Orthorhombic MgSc2In from first principles

The starting structure is a calculated one from the Alexandria database (agm003187907).

Method
Our DFT code relaxed the cell in r2SCAN, with our DFT code's soft PAW datasets, plane waves to 500 eV, Gaussian smearing of 0.1 eV. A copy was also relaxed with the hybrid HSE06 (our DFT code).

Computing times, on virtual CPUs of a shared AMD EPYC server
Method | k-points | One run
r2SCAN (our DFT code) | 12×9×6 | 45 s on 1 CPU
revTPSS (VASP) | 12×9×6 | not given
HSE06 (our DFT code) | 10×7×5 | 67 s on 2 CPUs
One run is the wall time to compute the 4-atom cell from scratch, at fixed geometry with those k-points, plus any analysis of its bands, orbitals and charges, which differs between methods.

The plasma energy is the unscreened one, from the bands' slopes on the Fermi surface, which was sampled on a fine grid of its own, and not on the k-mesh. It is not the plasmon's energy, which is shifted by transitions between bands. Among metals that have been measured, Drude fits to optical data mostly come within 10% of such values for simple and noble metals. They are up to about 40% lower for transition metals and their compounds, and lower still for strongly correlated ones. The mean over directions is a root mean square. The resistivity is only the part that phonons cause in a perfect, ordered crystal, by the Boltzmann equation with harmonic phonons and no thermal expansion. In tests, half of 74 compounds measured 1.1 to 2 times r2SCAN's value, or 1.2 to 2.1 times PBEsol's, in part from their defects. A quarter measured more, carbides often several times as much, and a few about a third less than was computed. The mean over directions is the inverse of the mean conductivity, and is near a polycrystal's value. HSE06 tends to make a metal's bands too wide and its moments too large, so a GGA is often nearer to measurement.

Structure
data_MgSc2In
_symmetry_space_group_name_H-M 'Pmmm'
_symmetry_Int_Tables_number 47
_cell_length_a 3.281
_cell_length_b 4.285
_cell_length_c 6.444
_cell_angle_alpha 90
_cell_angle_beta 90
_cell_angle_gamma 90
loop_
_atom_site_label
_atom_site_fract_x
_atom_site_fract_y
_atom_site_fract_z
Mg1 0.5 0.5 0
Sc1 0 0 0.2545
In1 0.5 0.5 0.5

Properties
Property | Method and value
Formation energy (eV/atom) | r2SCAN gives −0.330, HSE06 gives −0.322
Volume per atom (Å³) | r2SCAN gives 22.65, HSE06 gives 22.67
Resistivity from phonons at 300 K (mean over directions), in μΩ cm | r2SCAN gives 27.9
Drude plasma energy (mean over directions), in eV | r2SCAN gives 3.48

It has no band gap in r2SCAN, and the states at the Fermi level are mainly Sc d. It has none in HSE06 either. LDA in the program GPAW disagrees on the volume per atom, giving 20.98 Å³.

Stability
At 0 K, r2SCAN finds no imaginary vibration in a supercell of 96 atoms.